Relaxed structures from a DFT study of La on Dy's site in Dy2O3 (Ia-3)

They can include metastable forms and reference structures, such as a clean host or a free molecule. Learned potentials proposed many of the starting structures, and made any amorphous part.

A periodic cell (Dy31LaO48), relaxed in DD-RSH-CAM:
80
Lattice="0 0 -10.5989 0 10.5989 0 10.5989 0 0" pbc="T T T"
Dy 7.939 7.6 -10.588
Dy 2.678 8.258 -10.589
O 3.782 1.365 -9.558
O 6.781 3.933 -9.552
O 1.498 6.65 -9.551
O 9.047 9.196 -9.475
O 9.472 1.55 -9.199
O 1.042 3.783 -9.236
O 6.338 6.787 -9.223
O 4.274 9.098 -9.225
O 6.649 1.05 -9.102
O 3.924 4.252 -9.111
O 9.222 6.324 -9.101
O 1.401 9.473 -9.051
Dy 5.286 2.647 -8.292
Dy 10.585 7.92 -8.26
Dy 2.308 5.287 -7.954
Dy 8.256 0.012 -7.922
Dy 7.6 5.294 -7.947
Dy 2.998 10.585 -7.943
Dy 10.584 2.658 -7.603
Dy 5.304 7.944 -7.604
O 1.364 1.043 -6.818
O 9.219 4.259 -6.79
O 3.928 6.338 -6.803
O 6.664 9.549 -6.785
O 4.251 1.491 -6.676
O 6.337 3.798 -6.672
O 1.048 6.782 -6.668
O 9.547 9.099 -6.653
O 9.098 1.376 -6.326
O 1.49 3.925 -6.349
O 6.799 6.669 -6.341
O 3.81 9.22 -6.342
Dy 5.298 0 -5.302
Dy 10.598 -0.001 -5.302
Dy 2.646 2.309 -5.314
Dy 7.943 2.997 -5.297
Dy 5.298 5.299 -5.302
Dy 10.598 5.299 -5.302
Dy 2.653 7.601 -5.307
Dy 7.95 8.289 -5.29
O 6.787 1.378 -4.262
O 3.797 3.929 -4.263
O 9.107 6.673 -4.255
O 1.499 9.223 -4.277
O 1.049 1.499 -3.951
O 9.548 3.816 -3.936
O 4.259 6.801 -3.932
O 6.345 9.108 -3.928
O 3.932 1.049 -3.819
O 6.669 4.26 -3.801
O 1.377 6.339 -3.813
O 9.232 9.556 -3.786
Dy 5.293 2.654 -3
Dy 0.012 7.94 -3.001
Dy 7.599 0.013 -2.661
Dy 2.996 5.304 -2.657
Dy 2.34 10.586 -2.681
Dy 8.288 5.311 -2.65
Dy 0.011 2.679 -2.344
Dy 5.311 7.951 -2.312
O 9.195 1.126 -1.553
O 1.375 4.275 -1.503
O 6.673 6.346 -1.494
O 3.947 9.548 -1.502
O 6.323 1.5 -1.378
O 4.258 3.811 -1.381
O 9.555 6.815 -1.368
O 1.125 9.048 -1.405
O 1.549 1.402 -1.129
O 9.098 3.948 -1.053
O 3.815 6.665 -1.052
O 6.814 9.233 -1.046
Dy 5.298 0 -0.003
La 10.598 0 -0.002
Dy 7.919 2.341 -0.015
Dy 2.657 2.998 -0.016
Dy 5.298 5.299 -0.002
Dy 10.598 5.299 -0.003

A periodic cell (Dy31LaO48, charge -1, net moment 1 μB), relaxed in DD-RSH-CAM:
80
Lattice="0 0 -10.5989 0 10.5989 0 10.5989 0 0" pbc="T T T"
Dy 2.679 8.252 -10.589
O 6.783 3.936 -9.554
O 3.773 1.371 -9.544
O 1.508 6.637 -9.549
O 9.027 9.179 -9.411
O 9.462 1.536 -9.218
O 1.063 3.77 -9.234
O 6.348 6.804 -9.245
O 4.26 9.103 -9.218
O 6.64 1.055 -9.099
O 3.931 4.257 -9.119
O 9.234 6.323 -9.123
O 1.389 9.46 -9.068
Dy 5.286 2.65 -8.292
Dy 10.585 7.918 -8.263
Dy 2.315 5.282 -7.954
Dy 7.608 5.313 -7.971
Dy 2.981 10.581 -7.953
Dy 8.255 0.016 -7.928
Dy 10.584 2.652 -7.626
Dy 5.306 7.943 -7.618
O 1.373 1.06 -6.834
O 9.222 4.265 -6.805
O 3.928 6.338 -6.804
O 6.658 9.549 -6.789
O 4.26 1.486 -6.676
O 6.341 3.801 -6.679
O 1.053 6.78 -6.668
O 9.559 9.098 -6.667
O 6.795 6.667 -6.357
O 9.106 1.386 -6.347
O 1.488 3.928 -6.348
O 3.803 9.22 -6.34
Dy 0.006 0.003 -5.329
Dy 2.653 2.312 -5.322
Dy 7.946 2.986 -5.302
Dy 5.303 5.3 -5.304
Dy 10.596 5.314 -5.295
Dy 2.636 7.605 -5.291
Dy 7.952 8.297 -5.309
Dy 5.312 10.593 -5.29
O 6.807 1.359 -4.259
O 3.804 3.925 -4.266
O 9.088 6.68 -4.261
O 1.485 9.231 -4.282
O 1.058 1.505 -3.968
O 9.552 3.815 -3.949
O 4.25 6.792 -3.938
O 6.346 9.085 -3.924
O 9.216 9.599 -3.904
O 3.939 1.05 -3.824
O 6.67 4.247 -3.812
O 1.362 6.345 -3.8
Dy 5.316 2.633 -3
Dy 10.53 8.005 -2.961
Dy 2.989 5.303 -2.661
Dy 8.299 5.295 -2.655
Dy 2.344 10.582 -2.686
Dy 7.647 10.527 -2.599
Dy 0.018 2.676 -2.353
Dy 5.298 7.949 -2.308
O 9.182 1.193 -1.581
O 1.389 4.257 -1.501
O 6.683 6.343 -1.52
O 3.941 9.556 -1.507
O 6.326 1.482 -1.373
O 4.268 3.8 -1.385
O 9.602 6.7 -1.392
O 1.196 9.023 -1.425
O 1.539 1.386 -1.145
O 3.818 6.655 -1.055
O 9.1 3.938 -1.049
O 6.703 9.213 -1.005
Dy 8.008 7.644 -0.077
La 10.518 10.515 -0.09
Dy 5.278 0.003 -0.002
Dy 7.921 2.342 -0.022
Dy 2.655 2.978 -0.023
Dy 0.007 5.276 -0.003
Dy 5.317 5.31 -0.011

A periodic cell (Dy31LaO48, charge -2), relaxed in DD-RSH-CAM:
80
Lattice="0 0 -10.5989 0 10.5989 0 10.5989 0 0" pbc="T T T"
Dy 5.258 0.013 -10.593
Dy 0.007 5.26 -10.588
Dy 5.328 5.323 -10.595
Dy 2.68 8.248 -10.58
O 3.761 1.379 -9.521
O 6.784 3.939 -9.544
O 1.512 6.629 -9.542
O 9.022 9.181 -9.372
O 9.443 1.546 -9.208
O 1.078 3.762 -9.222
O 6.324 6.803 -9.225
O 4.248 9.112 -9.204
O 6.628 1.059 -9.088
O 3.934 4.258 -9.108
O 9.238 6.325 -9.129
O 1.392 9.444 -9.055
Dy 5.287 2.656 -8.28
Dy 10.58 7.916 -8.26
Dy 7.605 5.334 -7.977
Dy 8.246 0.021 -7.92
Dy 2.32 5.288 -7.945
Dy 2.975 10.579 -7.94
Dy 10.578 2.661 -7.625
Dy 5.299 7.946 -7.612
O 1.377 1.079 -6.839
O 9.225 4.28 -6.805
O 3.925 6.34 -6.786
O 6.65 9.553 -6.779
O 4.257 1.494 -6.667
O 6.339 3.815 -6.675
O 1.056 6.785 -6.662
O 9.559 9.096 -6.667
O 9.112 1.397 -6.352
O 1.493 3.934 -6.343
O 6.793 6.676 -6.35
O 3.795 9.226 -6.321
Dy 0.012 0.008 -5.341
Dy 5.322 0.006 -5.272
Dy 2.655 2.321 -5.313
Dy 7.946 2.989 -5.301
Dy 0.005 5.329 -5.278
Dy 5.309 5.31 -5.291
Dy 2.623 7.606 -5.267
Dy 7.945 8.312 -5.294
O 6.803 1.376 -4.276
O 3.814 3.926 -4.261
O 9.094 6.697 -4.267
O 1.472 9.239 -4.277
O 1.058 1.513 -3.972
O 9.196 9.66 -3.97
O 9.552 3.822 -3.95
O 4.25 6.794 -3.925
O 6.333 9.095 -3.904
O 3.938 1.057 -3.816
O 6.675 4.251 -3.807
O 1.375 6.324 -3.798
Dy 5.333 2.624 -2.995
Dy 10.449 8.076 -2.907
Dy 2.988 5.3 -2.654
Dy 8.311 5.307 -2.655
Dy 2.341 10.581 -2.685
Dy 7.693 10.449 -2.525
Dy 0.02 2.681 -2.354
Dy 5.306 7.946 -2.289
O 9.18 1.229 -1.578
O 1.396 4.249 -1.488
O 6.696 6.334 -1.506
O 3.933 9.56 -1.506
O 6.324 1.472 -1.363
O 4.279 3.796 -1.375
O 9.659 6.631 -1.404
O 1.228 9.023 -1.421
O 1.545 1.393 -1.157
O 9.095 3.934 -1.041
O 3.821 6.651 -1.048
O 6.63 9.197 -0.941
Dy 8.075 7.694 -0.152
La 10.495 10.496 -0.105
Dy 7.915 2.341 -0.02
Dy 2.66 2.977 -0.022

A periodic cell (Dy31LaO48, charge +1, net moment 1 μB), relaxed in HSE06:
80
Lattice="0 0 -10.5989 0 10.5989 0 10.5989 0 0" pbc="T T T"
La 0.004 0.003 -10.596
Dy 5.305 5.295 -10.587
Dy 10.584 5.285 -10.594
Dy 7.94 7.602 -10.579
Dy 5.342 0.03 -10.531
Dy 2.652 8.176 -10.489
O 3.777 1.359 -9.56
O 6.779 3.933 -9.551
O 1.491 6.633 -9.534
O 9.04 9.201 -9.486
O 4.27 9.091 -9.255
O 9.477 1.546 -9.208
O 1.039 3.779 -9.235
O 6.335 6.794 -9.222
O 6.647 1.052 -9.09
O 3.923 4.257 -9.106
O 9.215 6.325 -9.099
O 1.389 9.453 -9.033
Dy 5.279 2.661 -8.282
Dy 10.561 7.914 -8.238
Dy 8.259 0.012 -7.918
Dy 2.307 5.271 -7.934
Dy 7.598 5.294 -7.94
Dy 2.986 10.589 -7.932
Dy 10.573 2.664 -7.603
Dy 5.309 7.941 -7.597
O 1.355 1.045 -6.828
O 9.218 4.267 -6.789
O 3.927 6.337 -6.81
O 6.661 9.555 -6.788
O 4.246 1.497 -6.669
O 6.333 3.793 -6.669
O 1.045 6.78 -6.666
O 9.535 9.101 -6.652
O 9.083 1.379 -6.332
O 1.489 3.921 -6.343
O 6.799 6.671 -6.333
O 3.81 9.225 -6.348
Dy 5.303 0.001 -5.306
Dy 10.576 0.006 -5.317
Dy 2.642 2.321 -5.325
Dy 7.94 3.001 -5.293
Dy 5.295 5.29 -5.308
Dy 10.596 5.298 -5.301
Dy 2.652 7.605 -5.316
Dy 7.949 8.289 -5.285
O 6.784 1.38 -4.252
O 3.79 3.924 -4.258
O 1.482 9.235 -4.301
O 9.12 6.686 -4.25
O 1.029 1.521 -3.969
O 9.546 3.821 -3.935
O 4.264 6.791 -3.943
O 6.345 9.105 -3.928
O 3.935 1.036 -3.794
O 6.668 4.272 -3.791
O 1.381 6.345 -3.817
O 9.24 9.56 -3.768
Dy 5.295 2.666 -2.991
Dy 0.027 7.936 -3.007
Dy 2.27 0.055 -2.755
Dy 7.593 0.015 -2.658
Dy 2.992 5.308 -2.661
Dy 8.303 5.315 -2.658
Dy 0 2.695 -2.337
Dy 5.369 7.875 -2.348
O 9.194 1.124 -1.551
O 3.968 9.599 -1.628
O 1.37 4.291 -1.501
O 6.69 6.326 -1.491
O 6.308 1.494 -1.361
O 4.257 3.83 -1.376
O 9.579 6.845 -1.355
O 1.278 9.036 -1.411
O 1.537 1.414 -1.138
O 9.094 3.953 -1.051
O 3.836 6.714 -1.063
O 6.767 9.227 -1.048
Dy 7.925 2.346 -0.015
Dy 2.655 3.005 -0.018

A periodic cell (Dy31LaO48, charge +1, net moment 1 μB), relaxed in DD-RSH-CAM:
80
Lattice="0 0 -10.5989 0 10.5989 0 10.5989 0 0" pbc="T T T"
Dy 5.3 5.299 -10.583
Dy 10.586 5.286 -10.594
Dy 7.944 7.597 -10.577
Dy 5.373 0.023 -10.505
Dy 2.628 8.175 -10.495
O 3.79 1.355 -9.564
O 6.775 3.934 -9.549
O 1.49 6.64 -9.533
O 9.042 9.2 -9.487
O 4.256 9.09 -9.264
O 9.479 1.543 -9.208
O 1.044 3.784 -9.234
O 6.337 6.794 -9.221
O 6.655 1.059 -9.081
O 3.92 4.256 -9.106
O 9.215 6.326 -9.099
O 1.384 9.454 -9.037
Dy 5.279 2.666 -8.277
Dy 10.561 7.914 -8.236
Dy 8.266 0.013 -7.915
Dy 2.305 5.271 -7.93
Dy 7.599 5.295 -7.939
Dy 2.982 10.589 -7.937
Dy 10.574 2.663 -7.606
Dy 5.303 7.943 -7.602
O 1.357 1.048 -6.825
O 9.216 4.265 -6.785
O 3.924 6.34 -6.807
O 6.659 9.555 -6.79
O 4.242 1.493 -6.672
O 6.335 3.795 -6.669
O 1.047 6.779 -6.666
O 9.533 9.104 -6.654
O 3.81 9.226 -6.353
O 9.085 1.383 -6.333
O 1.487 3.922 -6.343
O 6.792 6.673 -6.338
Dy 5.298 0.002 -5.304
Dy 10.574 0.005 -5.322
Dy 2.643 2.322 -5.323
Dy 7.94 2.999 -5.291
Dy 5.293 5.288 -5.309
Dy 10.594 5.302 -5.3
Dy 2.651 7.607 -5.314
Dy 7.95 8.286 -5.29
O 3.793 3.923 -4.252
O 1.476 9.236 -4.304
O 6.78 1.381 -4.247
O 9.117 6.686 -4.249
O 1.024 1.518 -3.969
O 9.546 3.822 -3.935
O 4.265 6.788 -3.944
O 6.35 9.105 -3.931
O 3.928 1.034 -3.793
O 6.667 4.268 -3.793
O 1.381 6.351 -3.817
O 9.239 9.558 -3.773
Dy 5.291 2.661 -2.985
Dy 0.028 7.942 -2.998
Dy 2.244 0.06 -2.761
Dy 7.593 0.014 -2.658
Dy 2.99 5.312 -2.658
Dy 8.308 5.309 -2.659
Dy 5.4 7.851 -2.357
Dy -0.001 2.699 -2.334
O 4.007 9.611 -1.655
O 9.193 1.124 -1.547
O 1.374 4.289 -1.495
O 6.698 6.314 -1.486
O 6.31 1.486 -1.355
O 4.254 3.835 -1.373
O 9.573 6.835 -1.357
O 1.261 9.052 -1.411
O 1.53 1.417 -1.137
O 9.1 3.949 -1.051
O 3.842 6.732 -1.07
O 6.764 9.219 -1.054
Dy 7.932 2.35 -0.013
Dy 2.656 3 -0.017
La 0.002 10.597 -0.002
